Computed properties of YLu5Ru4In2 (I4/mmm)

This crystal was modelled from Y3Ru2In (P4/mmm) by replacing 83.3% of the Y by Lu in an ordered pattern.

The geometry is from r2SCAN (500 eV cutoff) under symmetry constraints. Values from PBEsol and the machine-learned potential PET-MAD-S 1.6 follow a separate relaxation.

Computing times, on virtual CPUs of a shared AMD EPYC server
Method | k-points | One run
r2SCAN | 7×7×7 | 1.9 min on 1 CPU
PBEsol | 7×7×7 | 75 s on 1 CPU
r2SCAN+SOC | 7×7×7 | 79 s on 4 CPUs
PET-MAD-S 1.6 | n/a | under 1 s on 1 CPU
One run is the wall time to compute the 12-atom cell from scratch, at fixed geometry with those k-points, plus any analysis of its bands, orbitals and charges, which differs between methods.

The density of states is a broadened average over interpolated bands, and can be 20% or more from the value at the Fermi level itself.

The crystal is tetragonal (I4/mmm). Its primitive cell in POSCAR format:
YLu5Ru4In2
1.0
0 4.8057 0
0 0 -4.8057
-10.7307 2.4028 2.4028
Lu Y Ru In
5 1 4 2
Direct
0 0 0
0.8499 0.1501 0.3002
0.3491 0.6509 0.3017
0.6509 0.3491 0.6983
0.1501 0.8499 0.6998
0.5 0.5 0
0.9196 0.5804 0.1609
0.4196 0.0804 0.1609
0.5804 0.9196 0.8391
0.0804 0.4196 0.8391
0.75 0.75 0.5
0.25 0.25 0.5

Property | r2SCAN | PBEsol | PET-MAD-S 1.6
Formation energy (eV/atom) | −0.551 | −0.454 | −0.557
Volume per atom (Å³) | 20.65 | 20.11 | 20.39
Bulk modulus (GPa) | n/a | 102 | 95
Density of states within 0.4 eV of E_F (states/eV per atom) | 0.45 | 0.50 | n/a
Shear modulus (GPa) | n/a | 51 | 48
Debye temperature from elasticity (K) | n/a | 262 | 256

It has no band gap in r2SCAN.

At 0 K, r2SCAN finds no imaginary vibration at the zone centre. Its r2SCAN energy of mixing from Y3Ru2In and Lu3Ru2In in the P4/mmm structure is +8 meV/atom.